Relaxed structures: TaWC2

One point defect at a time was put into TaWC2: Ta vacancy; W-on-Ta antisite. The perfect cell has 32 atoms. Its lattice was held, and the atoms relaxed.

TaWC2 (Pmm2), relaxed in r2SCAN (VASP):
{"group": "Pmm2", "cell": {"a": 2.857, "b": 2.979, "c": 5.159}, "sites": [["C", "1c", 0.5, 0, 0.325], ["C", "1d", 0.5, 0.5, 0.841], ["Ta", "1b", 0, 0.5, 0.4986], ["W", "1a", 0, 0, 0.002]]}

A neutral Ta vacancy in TaWC2 (Pmm2), 32-atom cell, relaxed in r2SCAN (VASP):
{"group": "Fmm2", "cell": {"a": 11.426, "b": 11.916, "c": 10.319}, "sites": [["C", "8d", 0.1259, 0, 0.7073], ["C", "8d", 0.1262, 0, 0.1908], ["C", "16e", 0.1209, 0.2495, 0.2052], ["C", "16e", 0.1261, 0.1239, 0.9593], ["C", "16e", 0.1304, 0.1358, 0.4721], ["Ta", "4a", 0, 0, 0.8758], ["Ta", "8b", 0.25, 0.25, 0.3703], ["Ta", "8c", 0, 0.2457, 0.3815], ["Ta", "8d", 0.2416, 0, 0.3752], ["W", "8c", 0, 0.1219, 0.1203], ["W", "8c", 0, 0.1293, 0.6224], ["W", "16e", 0.2499, 0.1232, 0.125]]}

A neutral Ta vacancy in TaWC2 (Pmm2), 32-atom cell, relaxed in PBEsol (Quantum ESPRESSO):
{"group": "Fmm2", "cell": {"a": 11.382, "b": 11.826, "c": 10.246}, "sites": [["C", "8d", 0.126, 0, 0.1909], ["C", "8d", 0.1262, 0, 0.7076], ["C", "16e", 0.1214, 0.2499, 0.2049], ["C", "16e", 0.1261, 0.1241, 0.9598], ["C", "16e", 0.1294, 0.135, 0.4712], ["Ta", "4a", 0, 0, 0.8757], ["Ta", "8b", 0.25, 0.25, 0.3714], ["Ta", "8c", 0, 0.2457, 0.3801], ["Ta", "8d", 0.2414, 0, 0.3758], ["W", "8c", 0, 0.1224, 0.1212], ["W", "8c", 0, 0.1278, 0.6221], ["W", "16e", 0.2498, 0.1238, 0.1251]]}

A neutral W-on-Ta antisite in TaWC2 (Pmm2), 32-atom cell, relaxed in r2SCAN (VASP):
{"group": "Fmm2", "cell": {"a": 11.426, "b": 11.916, "c": 10.319}, "sites": [["C", "8d", 0.1231, 0, 0.2065], ["C", "8d", 0.1253, 0, 0.7048], ["C", "16e", 0.123, 0.1236, 0.461], ["C", "16e", 0.1246, 0.1251, 0.9628], ["C", "16e", 0.1257, 0.2496, 0.7043], ["Ta", "4a", 0, 0, 0.8764], ["Ta", "8b", 0.25, 0.25, 0.3756], ["Ta", "8c", 0, 0.2485, 0.3751], ["Ta", "8d", 0.2498, 0, 0.3756], ["W", "4a", 0, 0, 0.3758], ["W", "8c", 0, 0.1244, 0.6225], ["W", "8c", 0, 0.1245, 0.1254], ["W", "16e", 0.25, 0.125, 0.1244]]}

A neutral W-on-Ta antisite in TaWC2 (Pmm2), 32-atom cell, relaxed in PBEsol (Quantum ESPRESSO):
{"group": "Fmm2", "cell": {"a": 11.382, "b": 11.826, "c": 10.246}, "sites": [["C", "8d", 0.1232, 0, 0.2066], ["C", "8d", 0.1253, 0, 0.7046], ["C", "16e", 0.1231, 0.1236, 0.4611], ["C", "16e", 0.1246, 0.1251, 0.9628], ["C", "16e", 0.1256, 0.2496, 0.7043], ["Ta", "4a", 0, 0, 0.8761], ["Ta", "8b", 0.25, 0.25, 0.3755], ["Ta", "8c", 0, 0.2488, 0.3751], ["Ta", "8d", 0.2499, 0, 0.3755], ["W", "4a", 0, 0, 0.3758], ["W", "8c", 0, 0.1245, 0.6229], ["W", "8c", 0, 0.1246, 0.1253], ["W", "16e", 0.25, 0.1249, 0.1244]]}
